Relaxed structures: SrCaSi

Films of SrCaSi with (110) faces were cut to different thicknesses. Each has the bulk's composition, and bare surfaces. The in-plane lattice was held at the bulk's, and all atoms relaxed.

SrCaSi (F-43m), relaxed in HSE06 (VASP):
{"group": "F-43m", "cell": {"a": 7.407}, "sites": [["Ca", "4b", 0, 0, 0.5], ["Si", "4c", 0.25, 0.25, 0.25], ["Sr", "4a", 0, 0, 0]]}

The (110) surface of SrCaSi (F-43m), 5.2 Å film, relaxed in HSE06 (VASP):
6
Lattice="7.4067 0 0 0 5.2373 0 0 0 15.589" pbc="T T F"
Sr 3.8 2.619 6.286
Si 5.633 0 6.77
Ca 7.232 2.619 6.775
Ca 3.529 0 8.814
Si 1.929 2.619 8.82
Sr 0.097 0 9.303

The (110) surface of SrCaSi (F-43m), 5.2 Å film, relaxed in PBEsol (Quantum ESPRESSO):
6
Lattice="7.3214 0 0 0 5.177 0 0 0 15.589" pbc="T T F"
Sr 3.749 2.589 6.294
Si 5.573 0 6.786
Ca 7.15 2.589 6.785
Ca 3.49 0 8.804
Si 1.913 2.589 8.803
Sr 0.089 0 9.296

The (110) surface of SrCaSi (F-43m), 5.2 Å film, relaxed in r2SCAN (VASP):
6
Lattice="7.4076 0 0 0 5.2379 0 0 0 15.589" pbc="T T F"
Sr 3.804 2.619 6.277
Si 5.635 0 6.777
Ca 7.228 2.619 6.783
Ca 3.524 0 8.806
Si 1.932 2.619 8.812
Sr 0.1 0 9.312

The (110) surface of SrCaSi (F-43m), 7.8 Å film, relaxed in HSE06 (VASP):
9
Lattice="7.4067 0 0 0 5.2373 0 0 0 18.1781" pbc="T T F"
Sr 3.714 2.619 6.38
Si 5.589 0 6.573
Ca 7.141 2.619 6.694
Sr 0.166 0 9.089
Ca 3.894 0 9.089
Si 1.937 2.619 9.089
Ca 7.141 2.619 11.484
Si 5.589 0 11.605
Sr 3.714 2.619 11.798

The (110) surface of SrCaSi (F-43m), 7.8 Å film, relaxed in PBEsol (Quantum ESPRESSO):
9
Lattice="7.3214 0 0 0 5.177 0 0 0 18.1781" pbc="T T F"
Sr 3.658 2.589 6.407
Si 5.525 0 6.607
Ca 7.06 2.589 6.741
Sr 0.175 0 9.089
Ca 3.856 0 9.089
Si 1.921 2.589 9.089
Ca 7.06 2.589 11.438
Si 5.525 0 11.571
Sr 3.658 2.589 11.771

The (110) surface of SrCaSi (F-43m), 7.8 Å film, relaxed in r2SCAN (VASP):
9
Lattice="7.4076 0 0 0 5.2379 0 0 0 18.1781" pbc="T T F"
Sr 3.711 2.619 6.373
Si 5.59 0 6.587
Ca 7.142 2.619 6.709
Sr 0.174 0 9.089
Ca 3.89 0 9.089
Si 1.939 2.619 9.089
Ca 7.142 2.619 11.469
Si 5.59 0 11.591
Sr 3.711 2.619 11.805

The (110) surface of SrCaSi (F-43m), 10.4 Å film, relaxed in HSE06 (VASP):
12
Lattice="7.4067 0 0 0 5.2373 0 0 0 20.7671" pbc="T T F"
Sr 3.728 2.619 6.319
Si 5.582 0 6.62
Ca 7.163 2.619 6.719
Ca 3.763 0 8.991
Si 1.908 2.619 8.952
Sr 0.076 0 9.184
Sr 3.779 2.619 11.583
Si 5.611 0 11.815
Ca 0.06 2.619 11.776
Ca 3.459 0 14.048
Si 1.878 2.619 14.147
Sr 0.025 0 14.449

The (110) surface of SrCaSi (F-43m), 10.4 Å film, relaxed in PBEsol (Quantum ESPRESSO):
12
Lattice="7.3214 0 0 0 5.177 0 0 0 20.7671" pbc="T T F"
Sr 3.669 2.589 6.363
Si 5.518 0 6.667
Ca 7.078 2.589 6.767
Ca 3.727 0 9.015
Si 1.89 2.589 8.972
Sr 0.082 0 9.2
Sr 3.743 2.589 11.567
Si 5.551 0 11.796
Ca 0.066 2.589 11.753
Ca 3.417 0 14
Si 1.857 2.589 14.101
Sr 0.009 0 14.404

The (110) surface of SrCaSi (F-43m), 10.4 Å film, relaxed in r2SCAN (VASP):
12
Lattice="7.4076 0 0 0 5.2379 0 0 0 20.7671" pbc="T T F"
Sr 3.725 2.619 6.313
Si 5.583 0 6.63
Ca 7.161 2.619 6.726
Ca 3.764 0 8.994
Si 1.91 2.619 8.954
Sr 0.081 0 9.184
Sr 3.785 2.619 11.583
Si 5.613 0 11.813
Ca 0.06 2.619 11.773
Ca 3.457 0 14.041
Si 1.879 2.619 14.137
Sr 0.021 0 14.455

The (110) surface of SrCaSi (F-43m), 12.9 Å film, relaxed in HSE06 (VASP):
15
Lattice="7.4067 0 0 0 5.2373 0 0 0 23.3562" pbc="T T F"
Sr 3.704 2.619 6.321
Si 5.565 0 6.572
Ca 7.139 2.619 6.676
Ca 3.808 0 9.017
Si 1.902 2.619 8.986
Sr 0.092 0 9.105
Si 5.59 0 11.678
Sr 3.712 2.619 11.678
Ca 7.383 2.619 11.678
Sr 0.092 0 14.251
Ca 3.808 0 14.339
Si 1.902 2.619 14.371
Ca 7.139 2.619 16.681
Si 5.565 0 16.785
Sr 3.704 2.619 17.035

The (110) surface of SrCaSi (F-43m), 12.9 Å film, relaxed in PBEsol (Quantum ESPRESSO):
15
Lattice="7.3214 0 0 0 5.177 0 0 0 23.3562" pbc="T T F"
Sr 3.645 2.589 6.381
Si 5.5 0 6.639
Ca 7.054 2.589 6.749
Si 1.884 2.589 9.02
Sr 0.097 0 9.141
Ca 3.768 0 9.052
Si 5.527 0 11.678
Sr 3.674 2.589 11.678
Ca 7.304 2.589 11.678
Sr 0.097 0 14.215
Ca 3.768 0 14.304
Si 1.884 2.589 14.336
Ca 7.054 2.589 16.607
Si 5.5 0 16.717
Sr 3.645 2.589 16.975

The (110) surface of SrCaSi (F-43m), 12.9 Å film, relaxed in r2SCAN (VASP):
15
Lattice="7.4076 0 0 0 5.2379 0 0 0 23.3562" pbc="T T F"
Sr 3.699 2.619 6.318
Si 5.565 0 6.587
Ca 7.136 2.619 6.691
Ca 3.807 0 9.02
Si 1.903 2.619 8.99
Sr 0.096 0 9.11
Si 5.593 0 11.678
Sr 3.717 2.619 11.678
Ca 7.39 2.619 11.678
Sr 0.096 0 14.246
Ca 3.807 0 14.336
Si 1.903 2.619 14.366
Ca 7.136 2.619 16.666
Si 5.565 0 16.769
Sr 3.699 2.619 17.038
